Relaxed structures: Ta3NbC4

A uniaxial stress strained Ta3NbC4 along [010]. Positive strain is tensile. The atoms and the rest of the lattice relaxed, so that the only stress is the imposed one.

Ta3NbC4 (Cmmm), -1% uniaxial strain along [010], relaxed in PBE (VASP):
{"group": "Cmmm", "cell": {"a": 6.347, "b": 8.859, "c": 3.175}, "sites": [["C", "4h", 0.2476, 0, 0.5], ["C", "4i", 0, 0.249, 0], ["Nb", "2b", 0, 0.5, 0], ["Ta", "2a", 0, 0, 0], ["Ta", "4f", 0.25, 0.25, 0.5]]}

Ta3NbC4 (Cmmm), -2% uniaxial strain along [010], relaxed in PBE (VASP):
{"group": "Cmmm", "cell": {"a": 6.354, "b": 8.77, "c": 3.18}, "sites": [["C", "4h", 0.2476, 0, 0.5], ["C", "4i", 0, 0.2491, 0], ["Nb", "2b", 0, 0.5, 0], ["Ta", "2a", 0, 0, 0], ["Ta", "4f", 0.25, 0.25, 0.5]]}

Ta3NbC4 (Cmmm), -3% uniaxial strain along [010], relaxed in PBE (VASP):
{"group": "Cmmm", "cell": {"a": 6.362, "b": 8.68, "c": 3.186}, "sites": [["C", "4h", 0.2475, 0, 0.5], ["C", "4i", 0, 0.2492, 0], ["Nb", "2b", 0, 0.5, 0], ["Ta", "2a", 0, 0, 0], ["Ta", "4f", 0.25, 0.25, 0.5]]}

Ta3NbC4 (Cmmm), -3% uniaxial strain along [010], other dimensions held, relaxed in PBE (VASP):
{"group": "Cmmm", "cell": {"a": 6.341, "b": 8.68, "c": 3.169}, "sites": [["C", "4h", 0.2477, 0, 0.5], ["C", "4i", 0, 0.2492, 0], ["Nb", "2b", 0, 0.5, 0], ["Ta", "2a", 0, 0, 0], ["Ta", "4f", 0.25, 0.25, 0.5]]}
